Relaxed structures: Mg2SiO4

One point defect at a time was put into Mg2SiO4: O vacancy; Mg vacancy; H interstitial. The perfect cell has 28 atoms. Its lattice was held, and the atoms relaxed.

A neutral O vacancy in Mg2SiO4 (Fd-3m), 28-atom cell, relaxed in PBEsol (VASP):
27
Lattice="2.8557 -2.8557 4.0385 2.8557 -2.8557 -4.0385 5.7113 5.7113 0" pbc="T T T"
O 2.869 -1.489 -3.055
Mg 4.283 -0.016 -3.024
O 7.07 2.86 -1.062
O 4.347 -2.873 -1.041
Mg 2.862 -1.423 -1.009
O 1.385 -0.006 -0.957
O 4.361 0.005 -0.958
O 7.089 0.005 -0.963
Mg 2.851 1.416 -0.999
Mg 8.55 1.453 -1.025
Si 5.721 -0.002 0.008
Mg 4.295 -2.868 1.027
O 5.722 -1.363 0.971
O 8.57 -1.354 1.039
O 5.722 1.372 0.97
O 8.556 1.374 1.04
Mg 4.293 2.866 1.009
Mg 7.133 2.87 0.98
O 5.724 4.329 0.987
O 2.857 -1.382 1.067
O 2.87 1.363 1.066
Si 2.854 -0.009 2.024
Si 8.566 0.01 2.011
O 4.222 -0.003 2.988
O 7.198 0.018 2.979
Mg 5.688 1.412 3.023
Si 8.492 2.856 3.985

A neutral Mg vacancy in Mg2SiO4 (Fd-3m), 28-atom cell, spin-polarized, relaxed in PBEsol (VASP):
{"group": "P2/m", "cell": {"a": 5.711, "b": 5.711, "c": 8.077, "beta": 90.0}, "sites": [["Mg", "1b", 0, 0.5, 0], ["Mg", "1e", 0.5, 0.5, 0], ["Mg", "1g", 0.5, 0, 0.5], ["Mg", "4o", 0.2315, 0.2462, 0.7395], ["O", "2m", 0.0215, 0, 0.2351], ["O", "2m", 0.4976, 0, 0.2418], ["O", "2n", 0.0199, 0.5, 0.2545], ["O", "2n", 0.4975, 0.5, 0.7502], ["O", "4o", 0.2516, 0.2393, 0.0012], ["O", "4o", 0.2668, 0.2681, 0.4892], ["Si", "2m", 0.261, 0, 0.1201], ["Si", "2n", 0.2634, 0.5, 0.3669]]}

A neutral H interstitial in Mg2SiO4 (Fd-3m), 28-atom cell, relaxed in PBEsol (VASP):
29
Lattice="2.8557 -2.8557 4.0385 2.8557 -2.8557 -4.0385 5.7113 5.7113 0" pbc="T T T"
Si 2.867 -2.847 -4.01
O 2.834 -1.503 -3.017
Mg 4.295 -0.229 -3.03
Mg 7.172 0.021 -3.001
O 8.562 1.512 -3.025
Si 5.77 -2.849 -1.972
Si 5.777 3.072 -1.877
O 4.403 -2.815 -1.009
O 4.389 0.022 -0.983
O 7.123 0.063 -0.976
Mg 2.932 1.447 -0.988
Mg 8.618 1.475 -0.965
O 4.372 2.938 -0.988
O 7.148 2.913 -0.98
Mg 2.895 -1.386 -0.944
O 1.4 0.038 -0.916
O 10.06 0.025 -0.927
Si 5.749 0.079 -0.021
Mg 4.341 -2.8 1.049
O 5.894 -1.306 0.97
H 7.42 -1.111 1.038
O 5.753 1.42 0.968
O 2.919 -1.346 1.092
O 8.469 -1.195 1.118
O 2.941 1.357 1.077
O 8.611 1.478 1.095
Mg 7.178 2.924 1.065
O 4.292 0.004 3.026
Mg 5.732 1.451 2.998
